Relaxed structures: Fe2PtPd

In Fe2PtPd, every Pd atom was replaced by Mn, Co or Ni. Each began in the structure of Fe2PtPd, and the atoms and the lattice relaxed within its symmetry.

Fe2PtPd (I4/mmm), spin-polarized, relaxed in PBE (CP2K):
{"group": "I4/mmm", "cell": {"a": 3.879, "c": 7.476}, "sites": [["Fe", "4d", 0, 0.5, 0.25], ["Pd", "2b", 0, 0, 0.5], ["Pt", "2a", 0, 0, 0]]}

Fe2PtMn (I4/mmm), spin-polarized, not the ground state, relaxed in PBE (CP2K):
{"group": "I4/mmm", "cell": {"a": 3.649, "c": 8.139}, "sites": [["Fe", "4d", 0, 0.5, 0.25], ["Mn", "2b", 0, 0, 0.5], ["Pt", "2a", 0, 0, 0]]}

Fe2PtNi (I4/mmm), spin-polarized, relaxed in PBE (CP2K):
{"group": "I4/mmm", "cell": {"a": 3.711, "c": 7.458}, "sites": [["Fe", "4d", 0, 0.5, 0.25], ["Ni", "2b", 0, 0, 0.5], ["Pt", "2a", 0, 0, 0]]}
